Crystal record: H4Hg2N2BrCl (Pmm2)

This crystal was modelled from H2HgNCl (Pmma) by replacing 50% of the Cl by Br in an ordered pattern.

Method
The geometry is from HSE06+D3 (VASP, 520 eV cutoff) under symmetry constraints. Values from r2SCAN+D3(BJ) (VASP) and the machine-learned potential MACE-MPA-0+D3(BJ) follow a separate relaxation.

Computing times, on virtual CPUs of a shared Intel Xeon server
Method | k-points | One run
HSE06+D3 (VASP) | 2×3×3 | not given
r2SCAN+D3(BJ) (VASP) | 4×6×5 | not given
r2SCAN (Quantum ESPRESSO) | 4×6×5 | 4.7 min on 8 CPUs
DD-RSH-CAM (VASP) | 2×3×3 | not given
HSE06+BSE (VASP) | 5×8×7 | not given
MACE-MPA-0+D3(BJ) | n/a | under 1 s on 1 CPU
One run is the wall time to compute the 10-atom cell from scratch, at fixed geometry with those k-points, plus any analysis of its bands, orbitals and charges, which differs between methods. One run of DD-RSH-CAM (VASP) leaves out the run for its permittivity. Semilocal runs correct the energies, forces and stresses of HSE06+D3 (VASP) for a coarse k-mesh, and a single run's time leaves them out. The time of a method with +BSE in its name includes its semilocal bands and screening, but not the run whose gap it borrows.

Spin-orbit coupling is left out of the properties listed below, though the crystal holds Hg. The formation energy's elemental references include the Br2 molecule. HSE06+D3 (VASP): In tests on layered crystals, this functional mostly had a layer's own lattice within 1%, but put the layers 2 to 3% too far apart. The HSE06+D3 k-mesh is coarse, which can put its gap about 0.1 eV off.

Structure
The crystal is orthorhombic (Pmm2). Its primitive cell in fractional coordinates:
a, b, c = 6.822, 4.467, 5.208 Å; α, β, γ = 90°, 90°, 90°
H 0.25 0.1823 0.3504
H 0.75 0.8174 0.6488
H 0.25 0.8177 0.3504
H 0.75 0.1826 0.6488
N 0.25 0 0.2316
N 0.75 0 0.7674
Br 0.25 0.5 0.7184
Cl 0.75 0.5 0.2811
Hg 0.9987 0 0.0016
Hg 0.5013 0 0.0016

Stability
At 0 K, rev-vdW-DF2 in the program Quantum ESPRESSO finds no imaginary vibration at the zone centre. Its HSE06+D3 energy of mixing from H2HgNCl and H2HgNBr in the Pmma structure is +3 meV/atom.

Properties
Method | Band gap (eV) | Formation energy (eV/atom) | Volume per atom (Å³) | Bulk modulus (GPa)
HSE06+D3 | 3.57 | n/a | 15.87 | 32
r2SCAN+D3(BJ) | 2.70 | −0.417 | 15.77 | 34
MACE-MPA-0+D3(BJ) | n/a | −0.482 | 16.33 | 31

In HSE06+D3 the gap is indirect; the conduction edge is mainly Hg d, Hg s and N s. Local-orbital LDA in the program SIESTA disagrees on the formation energy, giving −0.683 eV/atom. The hybrid DD-RSH-CAM in the program VASP disagrees on the band gap, giving 4.58 eV. Excitons were added by the Bethe-Salpeter equation (HSE06+BSE, in VASP), on r2SCAN bands moved rigidly to the gap of HSE06+D3. In tests, such excitons' binding energies lay 10 to 90% above those of published calculations. The ions are held still. In a polar crystal their screening weakens the real binding, at times severalfold if it is well under 1 eV. The equation's k-mesh and limited bands can put its refractive index 5% off, or 10% near the absorption edge. HSE06's gap is often 1 to 3 eV too narrow in a wide-gap crystal, and about 1 eV in a thin film, which puts the excitons too low by as much, and an index up to 15% too high. In HSE06+BSE, the lowest direct exciton's binding energy is 0.49 eV and the mean refractive index at 589 nm is 2.11. The binding energy counts from the smallest direct gap, and that exciton is dark or weak.